Ni2Cu3Al2 (C2/m)

Ni2Cu3Al2 was built from Ag2Cu3Al2 (C2/m) by replacing Ag by Ni.

r2SCAN: meta-GGA DFT, gave the structure
HSE06: hybrid DFT, relaxed for itself
PBEsol: plane-wave DFT, relaxed for itself

Computing times, on virtual CPUs of a shared AMD EPYC server
Method | k-points | One run
r2SCAN | 12×12×5 | 76 s on 1 CPU
PBEsol | 12×12×5 | 60 s on 1 CPU
r2SCAN+rVV10 | 12×12×5 | 67 s on 1 CPU
HSE06 | 10×10×4 | 42 s on 6 CPUs
One run is the wall time to compute the 7-atom cell from scratch, at fixed geometry with those k-points, plus any analysis of its bands, orbitals and charges, which differs between methods.

The cell's proportions changed by 34% as it relaxed. The properties listed below are for a state with no moment on Ni. HSE06 tends to make a metal's bands too wide and its moments too large, so a GGA is often nearer to measurement. The density of states is a broadened average over interpolated bands, and can be 20% or more from the value at the Fermi level itself.

data_Ni2Cu3Al2
_symmetry_space_group_name_H-M 'C2/m'
_symmetry_Int_Tables_number 12
_cell_length_a 8.315
_cell_length_b 3.373
_cell_length_c 5.897
_cell_angle_alpha 90
_cell_angle_beta 97.4
_cell_angle_gamma 90
loop_
_atom_site_label
_atom_site_fract_x
_atom_site_fract_y
_atom_site_fract_z
Al1 0.4212 0 0.2938
Cu1 0 0 0
Cu2 0.7121 0 0.1431
Ni1 0.1381 0 0.422

At 0 K, r2SCAN finds no imaginary vibration at the zone centre.

Property | Method and value
Formation energy (eV/atom) | r2SCAN gives −0.309, HSE06 gives −0.314, PBEsol gives −0.321
Volume per atom (Å³) | r2SCAN gives 11.71, HSE06 gives 11.96, PBEsol gives 11.64
Bulk modulus (GPa) | PBEsol gives 167
Density of states within 0.4 eV of E_F (states/eV per atom) | r2SCAN gives 0.39, HSE06 gives 0.26, PBEsol gives 0.42
Shear modulus (GPa) | PBEsol gives 62
Debye temperature from elasticity (K) | PBEsol gives 429

It has no band gap in r2SCAN. It has none in HSE06 either. The force field EAM has no result, as it relaxes the crystal to another structure.